Relaxed structures: Ge3N4

A uniaxial stress strained Ge3N4 along [1-100]. Positive strain is tensile. The atoms and the rest of the lattice relaxed, so that the only stress is the imposed one.

Ge3N4 (P63/m), +0.5% uniaxial strain along [1-100], relaxed in PBEsol (VASP):
{"group": "P2_1/m", "cell": {"a": 8.031, "b": 3.081, "c": 8.076, "beta": 119.81}, "sites": [["Ge", "2e", 0.1694, 0.25, 0.7639], ["Ge", "2e", 0.2381, 0.25, 0.4085], ["Ge", "2e", 0.4058, 0.75, 0.1696], ["N", "2e", 0.0255, 0.75, 0.6955], ["N", "2e", 0.3056, 0.75, 0.3321], ["N", "2e", 0.3291, 0.25, 0.0261], ["N", "2e", 0.3338, 0.25, 0.6676]]}

Ge3N4 (P63/m), +1% uniaxial strain along [1-100], relaxed in PBEsol (VASP):
{"group": "P2_1/m", "cell": {"a": 8.011, "b": 3.079, "c": 8.101, "beta": 119.63}, "sites": [["Ge", "2e", 0.1693, 0.25, 0.7648], ["Ge", "2e", 0.2392, 0.25, 0.4104], ["Ge", "2e", 0.4052, 0.75, 0.1697], ["N", "2e", 0.0251, 0.75, 0.6956], ["N", "2e", 0.3068, 0.75, 0.3338], ["N", "2e", 0.328, 0.25, 0.0262], ["N", "2e", 0.3342, 0.25, 0.6685]]}

Ge3N4 (P63/m), +1.5% uniaxial strain along [1-100], relaxed in PBEsol (VASP):
{"group": "P2_1/m", "cell": {"a": 7.992, "b": 3.077, "c": 8.126, "beta": 119.44}, "sites": [["Ge", "2e", 0.1692, 0.25, 0.7657], ["Ge", "2e", 0.2401, 0.25, 0.4121], ["Ge", "2e", 0.4045, 0.75, 0.1698], ["N", "2e", 0.0248, 0.75, 0.6956], ["N", "2e", 0.3079, 0.75, 0.3354], ["N", "2e", 0.3268, 0.25, 0.0264], ["N", "2e", 0.3346, 0.25, 0.6694]]}

Ge3N4 (P63/m), +1.5% uniaxial strain along [1-100], other dimensions held, relaxed in PBEsol (VASP):
{"group": "P2_1/m", "cell": {"a": 8.05, "b": 3.082, "c": 8.141, "beta": 119.63}, "sites": [["Ge", "2e", 0.1704, 0.25, 0.7657], ["Ge", "2e", 0.2381, 0.25, 0.4103], ["Ge", "2e", 0.4053, 0.75, 0.1707], ["N", "2e", 0.026, 0.75, 0.6961], ["N", "2e", 0.3062, 0.75, 0.3339], ["N", "2e", 0.3284, 0.25, 0.0269], ["N", "2e", 0.3342, 0.25, 0.6684]]}
